Computed properties of TaV5N3 (Cm)

This crystal was modelled from Ta2N (P-31m) by replacing 83.3% of the Ta by V in an ordered pattern.

Method
r2SCAN: meta-GGA DFT, gave the structure
PBEsol: plane-wave DFT, relaxed for itself
PET-OMat-S: machine-learned potential, relaxed for itself

Computing times, on virtual CPUs of a shared AMD EPYC server
Method | k-points | One run
r2SCAN | 8×8×7 | 1.8 min on 1 CPU
PBEsol | 8×8×7 | 82 s on 1 CPU
PET-OMat-S | n/a | under 1 s on 1 CPU
PBEsol+DMFT (w2dynamics) | 8×8×8 | not given
One run is the wall time to compute the 9-atom cell from scratch, at fixed geometry with those k-points, plus any analysis of its bands, orbitals and charges, which differs between methods. DMFT's k-points and times are for primitive cells, which can have fewer atoms, and one run covers its bands and all the iterations of its loop.

The density of states is a broadened average over interpolated bands, and can be 20% or more from the value at the Fermi level itself.

Structure
The crystal is monoclinic (Cm). Its primitive cell in fractional coordinates:
a, b, c = 4.963, 4.946, 4.607 Å; α, β, γ = 90.7°, 88.61°, 120.11°
N 0.9909 0 0.9884
N 0.3356 0.6622 0.5084
N 0.6734 0.3378 0.5084
Ta 0.3359 0 0.2407
V 0.6674 0 0.7529
V 0.002 0.3358 0.2478
V 0.9933 0.6581 0.7527
V 0.6662 0.6642 0.2478
V 0.3353 0.3419 0.7527

Properties
Property | r2SCAN | PBEsol | PET-OMat-S
Formation energy (eV/atom) | −1.055 | −1.083 | −0.966
Volume per atom (Å³) | 10.86 | 10.69 | 11.09
Bulk modulus (GPa) | n/a | 288 | 258
Density of states within 0.4 eV of E_F (states/eV per atom) | 0.56 | 0.59 | n/a
Shear modulus (GPa) | n/a | 151 | 111
Debye temperature from elasticity (K) | n/a | 645 | 558

It has no band gap in r2SCAN, and the states at the Fermi level are mainly V d. Dynamical mean-field theory (PBEsol+DMFT in w2dynamics; U = 5.8 eV and J = 0.64 eV on V d; a static U of 6 eV on N p) describes the paramagnet at 600 K. Such results depend on U and J, and some true Mott insulators stay metals. The paramagnet is a Fermi liquid. It has a mass enhancement of 1.3 and no large unscreened d moment.

Stability
At 0 K, r2SCAN finds no imaginary vibration at the zone centre. Its r2SCAN energy of mixing from Ta2N and V2N in the P-31m structure is +29 meV/atom.